La2PdZn (P21/m)

The starting structure is a calculated one from the Alexandria database (agm003626611).

r2SCAN: meta-GGA DFT (our DFT code), gave the structure
HSE06: hybrid DFT (our DFT code), at the r2SCAN geometry
PBEsol: plane-wave DFT (our DFT code), relaxed for itself
PET-MAD-S 1.6: machine-learned potential, relaxed for itself

Computing times, on virtual CPUs of a shared AMD EPYC server
Method | k-points | One run
r2SCAN (our DFT code) | 7×8×5 | 2 min on 1 CPU
r2SCAN (VASP) | 7×8×5 | not given
PBEsol (our DFT code) | 7×8×5 | 74 s on 1 CPU
r2SCAN+SOC (our DFT code) | 7×8×5 | 2 min on 4 CPUs
MS-PBEl (VASP) | 7×8×5 | not given
HSE06 (our DFT code) | 7×8×5 | 95 s on 8 CPUs
PET-MAD-S 1.6 | n/a | under 1 s on 1 CPU
One run is the wall time to compute the 8-atom cell from scratch, at fixed geometry with those k-points, plus any analysis of its bands, orbitals and charges, which differs between methods.

HSE06 tends to make a metal's bands too wide and its moments too large, so a GGA is often nearer to measurement. The density of states is a broadened average over interpolated bands, and can be 20% or more from the value at the Fermi level itself.

data_La2PdZn
_symmetry_space_group_name_H-M 'P21/m'
_symmetry_Int_Tables_number 11
_cell_length_a 6.109
_cell_length_b 4.715
_cell_length_c 8.005
_cell_angle_alpha 90
_cell_angle_beta 112.32
_cell_angle_gamma 90
loop_
_atom_site_label
_atom_site_fract_x
_atom_site_fract_y
_atom_site_fract_z
Zn1 0.3391 0.25 0.7121
Pd1 0.3863 0.25 0.213
La1 0.2383 0.75 0.423
La2 0.7859 0.25 0.0703

Formation energy (eV/atom): r2SCAN gives −0.562, PBEsol gives −0.496, PET-MAD-S 1.6 gives −0.591
Volume per atom (Å³): r2SCAN gives 26.66, PBEsol gives 25.26, PET-MAD-S 1.6 gives 26.31
Bulk modulus (GPa): PBEsol gives 51, PET-MAD-S 1.6 gives 52
Density of states at E_F (states/eV per atom): r2SCAN gives 0.84, HSE06 gives 0.70, PBEsol gives 0.94
Shear modulus (GPa): PBEsol gives 11, PET-MAD-S 1.6 gives 11
Debye temperature from elasticity (K): PBEsol gives 139, PET-MAD-S 1.6 gives 144
Highest phonon at Γ (cm⁻¹): PBEsol gives 155, PET-MAD-S 1.6 gives 141

It has no band gap in r2SCAN. It has none in HSE06 either.

At 0 K, PBEsol finds no imaginary vibration at the zone centre.